Relaxed structures: Cd2Zn3S4Se

Films of Cd2Zn3S4Se were cut with (010) or (100) faces. Each has the bulk's composition, and bare surfaces. Indices refer to the conventional cell of the ordered crystal (Imm2). On the tetragonal axes of the simpler crystal in which S and Se aren't told apart, (010) is of the type {100} and (100) is of the type {100}. The in-plane lattice was held at the bulk's, and all atoms relaxed.

The (010) surface of Cd2Zn3S4Se (Imm2), 7.9 Å film, relaxed in HSE06:
40
Lattice="3.9776 0 0 0 28.5359 0 0 0 18.9181" pbc="T T F"
S 0 18.188 6.243
Se 0 7.39 6.251
S 0 12.534 6.314
S 0 1.561 6.379
S 0 24.313 6.391
Cd 1.989 0.249 6.932
Zn 1.989 11.569 6.946
Zn 1.989 17.245 6.902
Zn 1.989 23.296 6.896
Cd 1.989 5.97 7.002
Cd 0 19.779 8.18
Zn 0 8.633 8.334
Cd 0 14.088 8.282
Zn 0 2.75 8.358
Zn 0 25.559 8.355
Se 1.989 21.473 8.476
S 1.989 26.858 8.493
S 1.989 4.051 8.566
S 1.989 9.941 8.571
S 1.989 15.646 8.552
S 0 24.209 10.347
S 0 1.378 10.366
Se 0 7.205 10.442
S 0 12.59 10.425
S 0 18.319 10.352
Zn 1.989 11.291 10.563
Zn 1.989 17.018 10.56
Zn 1.989 22.901 10.584
Cd 1.989 28.356 10.636
Cd 1.989 5.511 10.738
Cd 0 20.238 11.916
Zn 0 2.977 12.016
Zn 0 9.028 12.022
Cd 0 14.517 11.986
Zn 0 25.837 11.972
S 1.989 10.045 12.527
S 1.989 15.829 12.539
S 1.989 26.802 12.604
S 1.989 3.92 12.675
Se 1.989 21.658 12.667

The (010) surface of Cd2Zn3S4Se (Imm2), 7.9 Å film, relaxed in PBEsol:
40
Lattice="3.927 0 0 0 28.2478 0 0 0 18.9181" pbc="T T F"
Se 0 7.327 6.255
S 0 12.415 6.315
S 0 18.013 6.258
S 0 1.547 6.394
S 0 24.073 6.422
Cd 1.964 0.25 7.013
Zn 1.964 11.476 6.992
Zn 1.964 17.096 6.96
Zn 1.964 23.074 6.968
Cd 1.964 5.927 7.07
Cd 0 19.562 8.204
Zn 0 8.543 8.326
Cd 0 13.935 8.285
Zn 0 2.706 8.364
Zn 0 25.28 8.383
Se 1.964 21.256 8.517
S 1.964 26.563 8.525
S 1.964 3.989 8.575
S 1.964 9.833 8.57
S 1.964 15.49 8.571
S 0 1.367 10.347
S 0 18.113 10.343
S 0 23.957 10.348
Se 0 7.132 10.401
S 0 12.439 10.393
Zn 1.964 11.156 10.536
Zn 1.964 16.83 10.554
Zn 1.964 22.666 10.592
Cd 1.964 28.059 10.633
Cd 1.964 5.438 10.714
Cd 0 20.051 11.848
Cd 0 14.374 11.905
Zn 0 25.6 11.926
Zn 0 2.972 11.958
Zn 0 8.95 11.95
S 1.964 9.95 12.496
S 1.964 15.671 12.524
S 1.964 26.538 12.603
S 1.964 3.889 12.661
Se 1.964 21.451 12.663

The (010) surface of Cd2Zn3S4Se (Imm2), 7.9 Å film, relaxed in r2SCAN:
40
Lattice="3.9535 0 0 0 28.4859 0 0 0 18.9181" pbc="T T F"
Se 0 7.403 6.252
S 0 12.496 6.308
S 0 18.138 6.25
S 0 1.572 6.382
S 0 24.267 6.413
Zn 1.977 17.22 6.938
Zn 1.977 23.266 6.941
Cd 1.977 0.255 6.974
Cd 1.977 5.98 7.037
Zn 1.977 11.552 6.965
Cd 0 19.734 8.185
Zn 0 8.625 8.329
Cd 0 14.05 8.275
Zn 0 2.743 8.354
Zn 0 25.502 8.368
Se 1.977 21.441 8.497
S 1.977 26.792 8.505
S 1.977 4.033 8.566
S 1.977 9.924 8.571
S 1.977 15.622 8.569
S 0 1.379 10.349
S 0 24.167 10.347
Se 0 7.198 10.421
S 0 12.549 10.413
S 0 18.276 10.352
Zn 1.977 11.259 10.55
Zn 1.977 16.986 10.564
Zn 1.977 22.868 10.589
Cd 1.977 28.293 10.643
Cd 1.977 5.491 10.733
Cd 0 14.498 11.944
Cd 0 20.223 11.881
Zn 0 2.977 11.98
Zn 0 9.023 11.977
Zn 0 25.795 11.953
S 1.977 10.024 12.505
S 1.977 15.815 12.536
S 1.977 26.739 12.61
S 1.977 3.895 12.668
Se 1.977 21.646 12.666
